Relaxed structures: NaLiAs2F12

In NaLiAs2F12, every As atom was replaced by P, Sb or Bi. Each began in the structure of NaLiAs2F12, and the atoms and the lattice relaxed within its symmetry.

NaLiSb2F12 (R-3m), relaxed in PBE (VASP):
{"group": "R-3m", "cell": {"a": 5.752, "c": 28.965}, "sites": [["F", "18h", 0.0173, 0.5086, 0.373], ["F", "18h", 0.0212, 0.5106, 0.8839], ["Li", "3a", 0, 0, 0], ["Na", "3b", 0, 0, 0.5], ["Sb", "6c", 0, 0, 0.2558]]}

NaLiSb2F12 (R-3m), held on the lattice of NaLiAs2F12, relaxed in PBE (VASP):
{"group": "R-3m", "cell": {"a": 5.548, "c": 27.954}, "sites": [["F", "18h", 0.0076, 0.5038, 0.3722], ["F", "18h", 0.0126, 0.5063, 0.8827], ["Li", "3a", 0, 0, 0], ["Na", "3b", 0, 0, 0.5], ["Sb", "6c", 0, 0, 0.2557]]}
